Relaxed structures: HfTa2Se4

In HfTa2Se4, every Hf atom was replaced by V, Cr, Mn or Sn. Each began in the structure of HfTa2Se4, and the atoms and the lattice relaxed within its symmetry.

HfTa2Se4 (C2/m), relaxed in PBEsol (VASP):
{"group": "C2/m", "cell": {"a": 14.166, "b": 3.41, "c": 6.308, "beta": 113.76}, "sites": [["Hf", "2a", 0, 0, 0], ["Se", "4i", 0.104, 0, 0.4535], ["Se", "4i", 0.1415, 0.5, 0.9716], ["Ta", "4i", 0.2447, 0.5, 0.6756]]}

CrTa2Se4 (C2/m), held on the lattice of HfTa2Se4, spin-polarized, relaxed in PBEsol (VASP):
{"group": "C2/m", "cell": {"a": 14.167, "b": 3.41, "c": 6.308, "beta": 113.76}, "sites": [["Cr", "2a", 0, 0, 0], ["Se", "4i", 0.1043, 0, 0.4478], ["Se", "4i", 0.14, 0.5, 0.9798], ["Ta", "4i", 0.2447, 0.5, 0.682]]}
